Relaxed structures: Ti2N

The amount of Hf in Ti2N was varied, by putting it in place of one Ti atom in cells of 24, 12 and 6 atoms. In each cell the atoms and the lattice relaxed.

Ti2N (P42/mnm), relaxed in r2SCAN+SOC:
{"group": "P4_2/mnm", "cell": {"a": 4.935, "c": 3.023}, "sites": [["N", "2a", 0, 0, 0], ["Ti", "4f", 0.2031, 0.7969, 0.5]]}

Hf substituting for Ti in Ti2N (P42/mnm), 6.25% Hf, relaxed in r2SCAN:
{"group": "Imm2", "cell": {"a": 6.981, "b": 12.153, "c": 7.058}, "sites": [["Hf", "2a", 0, 0, 0.2931], ["N", "2a", 0, 0, 0.9891], ["N", "2b", 0, 0.5, 0.0012], ["N", "4d", 0, 0.1284, 0.5055], ["N", "4d", 0, 0.2504, 0.0002], ["N", "4d", 0, 0.3756, 0.5009], ["Ti", "2a", 0, 0, 0.7023], ["Ti", "2b", 0, 0.5, 0.2974], ["Ti", "2b", 0, 0.5, 0.7033], ["Ti", "4d", 0, 0.2507, 0.2971], ["Ti", "4d", 0, 0.2518, 0.7038], ["Ti", "8e", 0.2015, 0.3747, 0.0048], ["Ti", "8e", 0.2032, 0.1261, 0.9948]]}

Hf substituting for Ti in Ti2N (P42/mnm), 6.25% Hf, relaxed in PBEsol:
{"group": "Imm2", "cell": {"a": 6.932, "b": 12.075, "c": 7.013}, "sites": [["Hf", "2a", 0, 0, 0.7071], ["N", "2a", 0, 0, 0.0115], ["N", "2b", 0, 0.5, 0.9988], ["N", "4d", 0, 0.1285, 0.4943], ["N", "4d", 0, 0.2502, 0.9994], ["N", "4d", 0, 0.3756, 0.4993], ["Ti", "2a", 0, 0, 0.2981], ["Ti", "2b", 0, 0.5, 0.2966], ["Ti", "2b", 0, 0.5, 0.7027], ["Ti", "4d", 0, 0.2508, 0.7026], ["Ti", "4d", 0, 0.2521, 0.2958], ["Ti", "8e", 0.2016, 0.3746, 0.9951], ["Ti", "8e", 0.2032, 0.126, 0.0056]]}

Hf substituting for Ti in Ti2N (P42/mnm), 6.25% Hf, relaxed in r2SCAN+SOC:
{"group": "Imm2", "cell": {"a": 6.981, "b": 12.152, "c": 7.057}, "sites": [["Hf", "2a", 0, 0, 0.2931], ["N", "2a", 0, 0, 0.9892], ["N", "2b", 0, 0.5, 0.0011], ["N", "4d", 0, 0.1284, 0.5054], ["N", "4d", 0, 0.2504, 0.0002], ["N", "4d", 0, 0.3755, 0.5009], ["Ti", "2a", 0, 0, 0.7024], ["Ti", "2b", 0, 0.5, 0.2974], ["Ti", "2b", 0, 0.5, 0.7033], ["Ti", "4d", 0, 0.2508, 0.2971], ["Ti", "4d", 0, 0.2518, 0.7038], ["Ti", "8e", 0.2015, 0.3747, 0.0046], ["Ti", "8e", 0.2032, 0.1261, 0.995]]}

Hf substituting for Ti in Ti2N (P42/mnm), 6.25% Hf, relaxed in HSE06:
{"group": "Imm2", "cell": {"a": 6.948, "b": 12.074, "c": 7.029}, "sites": [["Hf", "2a", 0, 0, 0.7067], ["N", "2a", 0, 0, 0.012], ["N", "2b", 0, 0.5, 0.9991], ["N", "4d", 0, 0.1289, 0.4938], ["N", "4d", 0, 0.2504, 0.9994], ["N", "4d", 0, 0.3757, 0.4991], ["Ti", "2a", 0, 0, 0.2987], ["Ti", "2b", 0, 0.5, 0.2979], ["Ti", "2b", 0, 0.5, 0.7018], ["Ti", "4d", 0, 0.2509, 0.7018], ["Ti", "4d", 0, 0.2519, 0.2968], ["Ti", "8e", 0.2007, 0.3747, 0.9951], ["Ti", "8e", 0.2023, 0.1262, 0.0054]]}

Hf substituting for Ti in Ti2N (P42/mnm), 12.5% Hf, relaxed in r2SCAN:
12
Lattice="4.9911 0.0489 3.054 0.0489 4.9911 3.054 -4.9911 -0.0489 3.054" pbc="T T T"
Ti -0.999 0.996 1.547
N 0.006 0.006 3.054
Hf -3.512 1.43 3.054
Ti 1.498 1.498 3.054
Ti -1.447 3.495 3.054
N -0.003 4.939 3.054
N 2.551 2.551 4.543
Ti -0.999 0.996 4.561
N -2.44 2.502 4.619
Ti 1.045 3.993 4.601
Ti -1.441 3.501 6.108
Ti 1.045 3.993 7.615

Hf substituting for Ti in Ti2N (P42/mnm), 12.5% Hf, relaxed in PBEsol:
12
Lattice="4.9588 0.051 3.0335 0.051 4.9588 3.0335 -4.9588 -0.051 3.0335" pbc="T T T"
Ti -0.993 0.987 1.531
N 0.009 0.009 3.034
Hf -3.489 1.418 3.034
Ti 1.492 1.492 3.034
Ti -1.438 3.469 3.034
N -0.003 4.905 3.034
Ti -0.993 0.987 4.536
N 2.536 2.536 4.513
N -2.423 2.485 4.587
Ti 1.038 3.965 4.565
Ti -1.427 3.481 6.067
Ti 1.038 3.965 7.569

Hf substituting for Ti in Ti2N (P42/mnm), 12.5% Hf, relaxed in r2SCAN+SOC:
12
Lattice="4.9903 0.0483 3.0535 0.0483 4.9903 3.0535 -4.9903 -0.0483 3.0535" pbc="T T T"
Ti -0.999 0.996 1.547
N 0.006 0.006 3.053
Hf -3.512 1.43 3.053
Ti 1.498 1.498 3.053
Ti -1.447 3.495 3.053
N -0.003 4.939 3.053
N 2.55 2.55 4.542
Ti -0.999 0.996 4.56
N -2.441 2.501 4.618
Ti 1.044 3.992 4.6
Ti -1.442 3.5 6.107
Ti 1.044 3.992 7.614

Hf substituting for Ti in Ti2N (P42/mnm), 12.5% Hf, relaxed in HSE06:
12
Lattice="4.9708 0.0524 3.0361 0.0524 4.9708 3.0361 -4.9708 -0.0524 3.0361" pbc="T T T"
Ti -0.99 0.986 1.547
N 0.009 0.009 3.036
Hf -3.498 1.421 3.036
Ti 1.5 1.5 3.036
Ti -1.443 3.476 3.036
N -0.006 4.913 3.036
Ti -0.99 0.986 4.525
N 2.545 2.545 4.509
N -2.426 2.493 4.599
Ti 1.038 3.981 4.583
Ti -1.435 3.483 6.072
Ti 1.038 3.981 7.561

Hf substituting for Ti in Ti2N (P42/mnm), 25% Hf, relaxed in r2SCAN:
6
Lattice="0 0 3.0853 5.0396 0.0936 0 0.0936 5.0396 0" pbc="T T T"
Hf 1.504 1.504 0
Ti 3.617 3.617 0
N 5.088 5.088 0
Ti 4.044 1.086 1.543
N 2.627 2.627 1.543
Ti 1.086 4.044 1.543

Hf substituting for Ti in Ti2N (P42/mnm), 25% Hf, relaxed in PBEsol:
6
Lattice="0 0 3.0646 5.0076 0.0977 0 0.0977 5.0076 0" pbc="T T T"
Hf 1.498 1.498 0
Ti 3.598 3.598 0
N 5.061 5.061 0
Ti 4.017 1.08 1.532
N 2.614 2.614 1.532
Ti 1.08 4.017 1.532

Hf substituting for Ti in Ti2N (P42/mnm), 25% Hf, relaxed in r2SCAN+SOC:
6
Lattice="0 0 3.0845 5.0381 0.0926 0 0.0926 5.0381 0" pbc="T T T"
Hf 1.504 1.504 0
Ti 3.615 3.615 0
N 5.086 5.086 0
Ti 4.043 1.085 1.542
N 2.625 2.625 1.542
Ti 1.085 4.043 1.542

Hf substituting for Ti in Ti2N (P42/mnm), 25% Hf, relaxed in HSE06:
6
Lattice="0 0 3.0686 5.0237 0.1018 0 0.1018 5.0237 0" pbc="T T T"
Hf 1.504 1.504 0
Ti 3.607 3.607 0
N 5.077 5.077 0
Ti 4.037 1.083 1.534
N 2.63 2.63 1.534
Ti 1.083 4.037 1.534
